Relaxed structures: In2O3

Films of In2O3 with (0001) faces were cut to different thicknesses. Each has the bulk's composition, and bare surfaces. The in-plane lattice was held at the bulk's, and all atoms relaxed.

In2O3 (R-3c), relaxed in WC (SIESTA):
{"group": "R-3c", "cell": {"a": 5.568, "c": 14.578}, "sites": [["In", "12c", 0, 0, 0.1413], ["O", "18e", 0, 0.2938, 0.75]]}

The (0001) surface of In2O3 (R-3c), 4.9 Å film, relaxed in HSE06 (VASP):
10
Lattice="5.5 0 0 -2.75 4.7632 0 0 0 17.1491" pbc="T T F"
In 2.75 1.588 6.979
O -0.8 1.588 7.356
O 1.775 3.277 7.356
O -0.975 4.662 7.356
In 0 0 8.575
In 0 3.175 8.575
O 0.8 1.588 9.793
O -1.775 3.277 9.793
O 0.975 4.662 9.793
In 2.75 1.588 10.17

The (0001) surface of In2O3 (R-3c), 4.9 Å film, relaxed in WC (SIESTA):
10
Lattice="5.5677 0 0 -2.7839 4.8218 0 0 0 17.1491" pbc="T T F"
In 2.784 1.607 7.026
O -0.786 1.607 7.329
O 1.785 3.337 7.329
O -0.999 4.699 7.329
In 0 0 8.575
In 0 3.215 8.575
O 0.786 1.607 9.821
O -1.785 3.337 9.821
O 0.999 4.699 9.821
In 2.784 1.607 10.123

The (0001) surface of In2O3 (R-3c), 7.3 Å film, relaxed in HSE06 (VASP):
15
Lattice="5.5 0 0 -2.75 4.7632 0 0 0 19.5741" pbc="T T F"
O -0.775 1.508 7.342
In 2.75 1.588 7.273
O 1.832 3.338 7.342
O -1.057 4.681 7.342
In 0 3.175 8.304
In 0 0 8.671
O 0.861 1.684 9.787
O -1.722 3.175 9.787
O 0.861 4.667 9.787
In 2.75 1.588 10.903
In 0 3.175 11.27
O 1.975 0.08 12.232
O 4.443 1.67 12.232
O 1.832 3.013 12.232
In 0 0 12.302

The (0001) surface of In2O3 (R-3c), 7.3 Å film, relaxed in WC (SIESTA):
15
Lattice="5.5677 0 0 -2.7839 4.8218 0 0 0 19.5741" pbc="T T F"
O -0.78 1.522 7.321
O 1.856 3.385 7.321
O -1.076 4.736 7.321
In 2.784 1.607 7.527
In 0 3.215 8.279
In 0 0 8.636
O 0.881 1.688 9.787
O -1.763 3.215 9.787
O 0.881 4.741 9.787
In 2.784 1.607 10.938
In 0 3.215 11.296
In 0 0 12.047
O 2.004 0.085 12.253
O 4.492 1.693 12.253
O 1.856 3.044 12.253

The (0001) surface of In2O3 (R-3c), 9.7 Å film, relaxed in HSE06 (VASP):
20
Lattice="5.5 0 0 -2.75 4.7632 0 0 0 21.9992" pbc="T T F"
In 2.75 1.588 7.201
O -0.778 1.483 7.325
O 1.854 3.348 7.325
O -1.077 4.695 7.325
In 0 3.175 8.241
In 0 0 8.717
O 0.86 1.732 9.745
O -1.68 3.152 9.745
O 0.82 4.642 9.745
In 2.75 1.588 10.738
In 0 3.175 11.261
O 1.93 0.121 12.254
O 4.43 1.611 12.254
O 1.89 3.031 12.254
In 0 0 13.282
In 2.75 1.588 13.758
O 3.827 0.068 14.674
O 0.896 1.415 14.674
O 3.528 3.28 14.674
In 0 3.175 14.798

The (0001) surface of In2O3 (R-3c), 9.7 Å film, relaxed in WC (SIESTA):
20
Lattice="5.5677 0 0 -2.7839 4.8218 0 0 0 21.9992" pbc="T T F"
O -0.776 1.468 7.302
O 1.901 3.416 7.302
O -1.124 4.76 7.302
In 2.784 1.607 7.446
In 0 3.215 8.145
In 0 0 8.736
O 0.907 1.767 9.714
O -1.707 3.153 9.714
O 0.8 4.723 9.714
In 2.784 1.607 10.792
In 0 3.215 11.207
O 1.984 0.098 12.286
O 4.491 1.669 12.286
O 1.877 3.054 12.286
In 0 0 13.264
In 2.784 1.607 13.854
In 0 3.215 14.553
O 3.908 0.062 14.697
O 0.883 1.406 14.697
O 3.56 3.354 14.697
